Crystal record: LaZnAsN (P63mc)

The starting structure is a calculated one from the Alexandria database (agm005191943).

Method
The geometry is from r2SCAN (our DFT code, 500 eV cutoff) under symmetry constraints. Single-point runs followed with the hybrid HSE06 (our DFT code). Values from PBEsol (our DFT code) follow a separate relaxation.

Computing times, on virtual CPUs of a shared AMD EPYC server
Method | k-points | One run
r2SCAN (our DFT code) | 10×10×3 | 63 s on 1 CPU
PBEsol (our DFT code) | 10×10×3 | 36 s on 1 CPU
r2SCAN+SOC (our DFT code) | 10×10×3 | 1.9 min on 1 CPU
HSE06 (our DFT code) | 10×10×3 | 84 s on 6 CPUs
One run is the wall time to compute the 8-atom cell from scratch, at fixed geometry with those k-points, plus any analysis of its bands, orbitals and charges, which differs between methods.

HSE06 tends to make a metal's bands too wide and its moments too large, so a GGA is often nearer to measurement. The density of states is a broadened average over interpolated bands, and can be 20% or more from the value at the Fermi level itself.

Structure
data_LaZnAsN
_symmetry_space_group_name_H-M 'P63mc'
_symmetry_Int_Tables_number 186
_cell_length_a 4.01
_cell_length_b 4.01
_cell_length_c 11.79
_cell_angle_alpha 90
_cell_angle_beta 90
_cell_angle_gamma 120
loop_
_atom_site_label
_atom_site_fract_x
_atom_site_fract_y
_atom_site_fract_z
N1 0 0 0.049
Zn1 0 0 0.2123
As1 0.3333 0.6667 0.2949
La1 0.6667 0.3333 0.4991

Properties
Property | Method and value
Formation energy (eV/atom) | r2SCAN gives −0.867, PBEsol gives −0.728
Volume per atom (Å³) | r2SCAN gives 20.52, PBEsol gives 19.79
Bulk modulus (GPa) | PBEsol gives 74
Density of states at E_F (states/eV per atom) | r2SCAN gives 0.92, HSE06 gives 0.70, PBEsol gives 0.95
Shear modulus (GPa) | PBEsol gives 24
Debye temperature from elasticity (K) | PBEsol gives 244

It has no band gap in r2SCAN, and the states at the Fermi level are mainly As p and N p. It has none in HSE06 either. r2SCAN in the program GPAW has no result, as it didn't converge within the allowed steps.

Stability
At 0 K, PBEsol finds no imaginary vibration at the zone centre, though the machine-learned potential PET-OMAD-S finds almost no stiffness against one strain.